Computed properties of CuAuNiGa (F-43m)

CuAuNiGa was modelled from MnPtNiGa (F-43m; itself made from Ni2MnGa by substitution) by replacing Mn by Cu, then replacing Pt by Au.

Structure relaxed by PBE in the program Quantum ESPRESSO. Relaxed separately: the machine-learned potential SevenNet-l3i5.

Computing times, on virtual CPUs of a shared server
Method | k-points | One run
PBE (Quantum ESPRESSO) | 11×11×11 | 2.7 min on 2 CPUs
SCAN (GPAW) | 11×11×11 | not given
SevenNet-l3i5 | n/a | under 1 s on 1 CPU
One run is the wall time to compute the 4-atom cell from scratch, at fixed geometry with those k-points, plus any analysis of its bands, orbitals and charges, which differs between methods.

A machine-learned potential finds that this structure, once disturbed, distorts and gains at least 45 meV per atom. The density of states is a broadened average over interpolated bands, and can be 20% or more from the value at the Fermi level itself. The properties listed below are for a state with no moment on Ni. The Fermi velocity is from interpolated bands, which at times puts it 10 to 20% too low.

data_CuAuNiGa
_symmetry_space_group_name_H-M 'F-43m'
_symmetry_Int_Tables_number 216
_cell_length_a 6.05
_cell_length_b 6.05
_cell_length_c 6.05
_cell_angle_alpha 90
_cell_angle_beta 90
_cell_angle_gamma 90
loop_
_atom_site_label
_atom_site_fract_x
_atom_site_fract_y
_atom_site_fract_z
Cu1 0 0 0.5
Ni1 0.25 0.25 0.25
Ga1 0 0 0
Au1 0.25 0.25 0.75

Property | Method and value
Formation energy (eV/atom) | PBE gives −0.114, SevenNet-l3i5 gives −0.116
Volume per atom (Å³) | PBE gives 13.84, SevenNet-l3i5 gives 13.90
Density of states at E_F (states/eV per atom) | PBE gives 0.46
Mean Fermi velocity (10⁵ m/s) | PBE gives 7.6

It has no band gap in PBE.

At 0 K, SevenNet-l3i5 finds it unstable against strain.